Relaxed structures: V2O3

Films of V2O3 with (0001) faces were cut to different thicknesses. Each has the bulk's composition, and bare surfaces. The in-plane lattice was held at the bulk's, and all atoms relaxed.

V2O3 (R-3c), spin-polarized, relaxed in PBE (VASP):
{"group": "R-3c", "cell": {"a": 4.859, "c": 14.331}, "sites": [["O", "18e", 0, 0.3242, 0.25], ["V", "12c", 0, 0, 0.1595]]}

The (0001) surface of V2O3 (R-3c), 4.8 Å film, spin-polarized, relaxed in PBE (VASP):
10
Lattice="4.8593 0 0 -2.4297 4.2083 0 0 0 17.5792" pbc="T T F"
V 1.215 3.507 6.972
O 2.804 0.754 7.614
O 0.374 2.051 7.614
O -1.964 3.507 7.614
V 1.215 0.701 8.79
V -1.215 2.104 8.79
O -0.374 0.754 9.965
O 2.055 2.051 9.965
O -0.466 3.507 9.965
V 1.215 3.507 10.607

The (0001) surface of V2O3 (R-3c), 7.2 Å film, spin-polarized, relaxed in PBE (VASP):
15
Lattice="4.8593 0 0 -2.4297 4.2083 0 0 0 19.9681" pbc="T T F"
V 1.215 3.507 7.001
O 2.816 0.763 7.605
O 0.361 2.058 7.605
O -1.963 3.492 7.605
V 1.215 0.701 8.733
V -1.215 2.104 8.847
O -0.371 0.701 9.984
O 2.008 2.075 9.984
O -0.422 3.536 9.984
V 1.215 3.507 11.121
V 1.215 0.701 11.235
O 2.816 0.64 12.363
O 0.467 2.119 12.363
O 2.791 3.553 12.363
V -1.215 2.104 12.967

The (0001) surface of V2O3 (R-3c), 9.6 Å film, spin-polarized, relaxed in PBE (VASP):
20
Lattice="4.8593 0 0 -2.4297 4.2083 0 0 0 22.357" pbc="T T F"
V 1.215 3.507 7
O 2.817 0.762 7.606
O 0.361 2.059 7.606
O -1.963 3.492 7.606
V 1.215 0.701 8.737
V -1.215 2.104 8.84
O -0.365 0.708 9.98
O 2.011 2.067 9.98
O -0.43 3.538 9.98
V 1.215 3.507 11.073
V 1.215 0.701 11.284
O 2.86 0.671 12.377
O 0.419 2.142 12.377
O 2.795 3.5 12.377
V -1.215 2.104 13.517
V 1.215 3.507 13.62
O 4.393 0.717 14.751
O 2.069 2.15 14.751
O -0.387 3.446 14.751
V 1.215 0.701 15.357
